Computed properties of K3NaC4N4 (Pm)

K3NaC4N4 was derived from LiCN (Pnma) by replacing Li by K, then replacing 25% of the K by Na in an ordered pattern.

r2SCAN: meta-GGA DFT (our DFT code), gave the structure
G0W0@HSE06: many-body GW (VASP), at the r2SCAN geometry
PBEsol: plane-wave DFT (our DFT code), relaxed for itself

Computing times, on virtual CPUs of a shared AMD EPYC server
Method | k-points | One run
r2SCAN (our DFT code) | 2×5×3 | 52 s on 1 CPU
PBEsol (our DFT code) | 2×5×3 | 28 s on 1 CPU
MGGAC (VASP) | 2×5×3 | not given
HSE06 (Quantum ESPRESSO) | 1×3×2 | not given
G0W0@HSE06 (VASP) | 1×2×1 | not given
evGW0@r2SCAN (VASP) | 1×3×2 | not given
G0W0+BSE (VASP) | 2×4×2 | not given
One run is the wall time to compute the 12-atom cell from scratch, at fixed geometry with those k-points, plus any analysis of its bands, orbitals and charges, which differs between methods. The time of a method with +BSE in its name includes its semilocal bands and screening, but not the run whose gap it borrows.

The G0W0@HSE06 gap is rough, as its basis and k-mesh aren't fully converged. The formation energy's elemental references include diamond-cubic C.

The crystal is monoclinic (Pm). Its primitive cell in extended XYZ format, in Å:
12
Lattice="10.1001 0 -0.2714 0 4.7327 0 -0.2075 0 8.9665" pbc="T T T"
Na 1.476 1.183 0.603
K 8.53 3.55 8.121
K 3.286 3.55 5.068
K 6.306 1.183 3.437
C 2.892 1.183 2.646
C 6.828 3.55 5.779
C 1.801 3.55 7.581
C 8.229 1.183 1.253
N 3.505 1.183 3.641
N 6.092 3.55 4.87
N 1.236 3.55 8.606
N 9.174 1.183 0.566

At 0 K, r2SCAN finds a vibration that is very soft or unstable.

Method | Band gap (eV) | Formation energy (eV/atom) | Volume per atom (Å³) | Harmonic-mean electron mass (m_e)
r2SCAN | 6.10 | −0.314 | 35.70 | 1.732
G0W0@HSE06 | 9.57 | n/a | n/a | n/a
PBEsol | 5.50 | −0.142 | 35.16 | 1.815

In r2SCAN the gap is nearly direct; the valence edge is mainly C p, C s and N p; the conduction edge is mainly C p and K p. The self-consistent evGW0@r2SCAN in the program VASP gives a band gap of 9.83 eV. Local-orbital LDA in the program SIESTA has no result, as its relaxation didn't settle in 14 steps. r2SCAN+D4 in our DFT code has no result, as its dispersion term jumps near this geometry. Excitons were added by the Bethe-Salpeter equation (G0W0+BSE, in VASP), on PBEsol bands moved rigidly to the gap of G0W0@HSE06. In tests, such excitons' binding energies lay up to 35% above those of published calculations. The ions are held still. In a polar crystal their screening weakens the real binding, at times severalfold if it is well under 1 eV. The equation's k-mesh and limited bands can put its refractive index 5% off, or 10% near the absorption edge. Too narrow a borrowed gap puts the excitons too low by as much, and an index too high. In G0W0+BSE, the lowest direct exciton's binding energy is 4.15 eV, the lowest bright exciton's energy is 7.59 eV and the mean refractive index at 589 nm is 1.31. The binding energy counts from the smallest direct gap, and that exciton is dark or weak.